Relaxed structures: Sc4CSe3

In Sc4CSe3, every C atom was replaced by B, N or O. Each began in the structure of Sc4CSe3, and the atoms and the lattice relaxed within its symmetry.

Sc4CSe3 (Cmmm), relaxed in WC (Quantum ESPRESSO):
{"group": "Cmmm", "cell": {"a": 7.526, "b": 10.507, "c": 3.625}, "sites": [["C", "2c", 0, 0.5, 0.5], ["Sc", "4g", 0.207, 0.5, 0], ["Sc", "4j", 0, 0.2815, 0.5], ["Se", "2d", 0, 0, 0.5], ["Se", "4e", 0.25, 0.25, 0]]}

Sc4CSe3 (Cmmm), relaxed in TM (VASP):
{"group": "Cmmm", "cell": {"a": 7.568, "b": 10.578, "c": 3.648}, "sites": [["C", "2c", 0, 0.5, 0.5], ["Sc", "4g", 0.2063, 0.5, 0], ["Sc", "4j", 0, 0.2821, 0.5], ["Se", "2d", 0, 0, 0.5], ["Se", "4e", 0.25, 0.25, 0]]}

Sc4CSe3 (Cmmm), relaxed in r2SCAN+D3(BJ) (our DFT code):
{"group": "Cmmm", "cell": {"a": 7.541, "b": 10.553, "c": 3.645}, "sites": [["C", "2c", 0, 0.5, 0.5], ["Sc", "4g", 0.2071, 0.5, 0], ["Sc", "4j", 0, 0.282, 0.5], ["Se", "2d", 0, 0, 0.5], ["Se", "4e", 0.25, 0.25, 0]]}

Sc4BSe3 (Cmmm), relaxed in PBEsol (our DFT code):
{"group": "Cmmm", "cell": {"a": 7.571, "b": 10.586, "c": 3.687}, "sites": [["B", "2c", 0, 0.5, 0.5], ["Sc", "4g", 0.2167, 0.5, 0], ["Sc", "4j", 0, 0.2743, 0.5], ["Se", "2d", 0, 0, 0.5], ["Se", "4e", 0.25, 0.25, 0]]}

Sc4BSe3 (Cmmm), relaxed in r2SCAN+D3(BJ) (our DFT code):
{"group": "Cmmm", "cell": {"a": 7.612, "b": 10.657, "c": 3.709}, "sites": [["B", "2c", 0, 0.5, 0.5], ["Sc", "4g", 0.2161, 0.5, 0], ["Sc", "4j", 0, 0.2757, 0.5], ["Se", "2d", 0, 0, 0.5], ["Se", "4e", 0.25, 0.25, 0]]}

Sc4BSe3 (Cmmm), relaxed in HSE06 (our DFT code):
{"group": "Cmmm", "cell": {"a": 7.639, "b": 10.697, "c": 3.724}, "sites": [["B", "2c", 0, 0.5, 0.5], ["Sc", "4g", 0.2143, 0.5, 0], ["Sc", "4j", 0, 0.2765, 0.5], ["Se", "2d", 0, 0, 0.5], ["Se", "4e", 0.25, 0.25, 0]]}

Sc4NSe3 (Cmmm), relaxed in PBEsol (our DFT code):
{"group": "Cmmm", "cell": {"a": 7.481, "b": 10.431, "c": 3.583}, "sites": [["N", "2c", 0, 0.5, 0.5], ["Sc", "4g", 0.2036, 0.5, 0], ["Sc", "4j", 0, 0.2863, 0.5], ["Se", "2d", 0, 0, 0.5], ["Se", "4e", 0.25, 0.25, 0]]}

Sc4NSe3 (Cmmm), relaxed in WC (Quantum ESPRESSO):
{"group": "Cmmm", "cell": {"a": 7.488, "b": 10.448, "c": 3.59}, "sites": [["N", "2c", 0, 0.5, 0.5], ["Sc", "4g", 0.2037, 0.5, 0], ["Sc", "4j", 0, 0.2865, 0.5], ["Se", "2d", 0, 0, 0.5], ["Se", "4e", 0.25, 0.25, 0]]}

Sc4NSe3 (Cmmm), relaxed in TM (VASP):
{"group": "Cmmm", "cell": {"a": 7.545, "b": 10.499, "c": 3.614}, "sites": [["N", "2c", 0, 0.5, 0.5], ["Sc", "4g", 0.2029, 0.5, 0], ["Sc", "4j", 0, 0.2848, 0.5], ["Se", "2d", 0, 0, 0.5], ["Se", "4e", 0.25, 0.25, 0]]}

Sc4NSe3 (Cmmm), relaxed in r2SCAN+D3(BJ) (our DFT code):
{"group": "Cmmm", "cell": {"a": 7.501, "b": 10.484, "c": 3.61}, "sites": [["N", "2c", 0, 0.5, 0.5], ["Sc", "4g", 0.2039, 0.5, 0], ["Sc", "4j", 0, 0.2867, 0.5], ["Se", "2d", 0, 0, 0.5], ["Se", "4e", 0.25, 0.25, 0]]}

Sc4NSe3 (Cmmm), relaxed in HSE06 (our DFT code):
{"group": "Cmmm", "cell": {"a": 7.535, "b": 10.515, "c": 3.615}, "sites": [["N", "2c", 0, 0.5, 0.5], ["Sc", "4g", 0.2028, 0.5, 0], ["Sc", "4j", 0, 0.2878, 0.5], ["Se", "2d", 0, 0, 0.5], ["Se", "4e", 0.25, 0.25, 0]]}

Sc4OSe3 (Cmmm), relaxed in PBEsol (our DFT code):
{"group": "Cmmm", "cell": {"a": 7.421, "b": 10.434, "c": 3.614}, "sites": [["O", "2c", 0, 0.5, 0.5], ["Sc", "4g", 0.2069, 0.5, 0], ["Sc", "4j", 0, 0.2869, 0.5], ["Se", "2d", 0, 0, 0.5], ["Se", "4e", 0.25, 0.25, 0]]}

Sc4OSe3 (Cmmm), relaxed in r2SCAN+D3(BJ) (our DFT code):
{"group": "Cmmm", "cell": {"a": 7.439, "b": 10.483, "c": 3.643}, "sites": [["O", "2c", 0, 0.5, 0.5], ["Sc", "4g", 0.2065, 0.5, 0], ["Sc", "4j", 0, 0.2865, 0.5], ["Se", "2d", 0, 0, 0.5], ["Se", "4e", 0.25, 0.25, 0]]}

Sc4OSe3 (Cmmm), relaxed in HSE06 (our DFT code):
{"group": "Cmmm", "cell": {"a": 7.48, "b": 10.535, "c": 3.641}, "sites": [["O", "2c", 0, 0.5, 0.5], ["Sc", "4g", 0.206, 0.5, 0], ["Sc", "4j", 0, 0.2888, 0.5], ["Se", "2d", 0, 0, 0.5], ["Se", "4e", 0.25, 0.25, 0]]}

Sc4OSe3 (Cmmm), held on the lattice of Sc4CSe3, relaxed in r2SCAN (our DFT code):
{"group": "Cmmm", "cell": {"a": 7.583, "b": 10.624, "c": 3.666}, "sites": [["O", "2c", 0, 0.5, 0.5], ["Sc", "4g", 0.2061, 0.5, 0], ["Sc", "4j", 0, 0.288, 0.5], ["Se", "2d", 0, 0, 0.5], ["Se", "4e", 0.25, 0.25, 0]]}

Sc4OSe3 (Cmmm), held on the lattice of Sc4CSe3, relaxed in PBEsol (our DFT code):
{"group": "Cmmm", "cell": {"a": 7.512, "b": 10.491, "c": 3.621}, "sites": [["O", "2c", 0, 0.5, 0.5], ["Sc", "4g", 0.2065, 0.5, 0], ["Sc", "4j", 0, 0.2874, 0.5], ["Se", "2d", 0, 0, 0.5], ["Se", "4e", 0.25, 0.25, 0]]}

Sc4OSe3 (Cmmm), held on the lattice of Sc4CSe3, relaxed in r2SCAN+D3(BJ) (our DFT code):
{"group": "Cmmm", "cell": {"a": 7.541, "b": 10.553, "c": 3.645}, "sites": [["O", "2c", 0, 0.5, 0.5], ["Sc", "4g", 0.2061, 0.5, 0], ["Sc", "4j", 0, 0.2871, 0.5], ["Se", "2d", 0, 0, 0.5], ["Se", "4e", 0.25, 0.25, 0]]}

Sc4OSe3 (Cmmm), held on the lattice of Sc4CSe3, relaxed in HSE06 (our DFT code):
{"group": "Cmmm", "cell": {"a": 7.573, "b": 10.608, "c": 3.648}, "sites": [["O", "2c", 0, 0.5, 0.5], ["Sc", "4g", 0.2056, 0.5, 0], ["Sc", "4j", 0, 0.2895, 0.5], ["Se", "2d", 0, 0, 0.5], ["Se", "4e", 0.25, 0.25, 0]]}
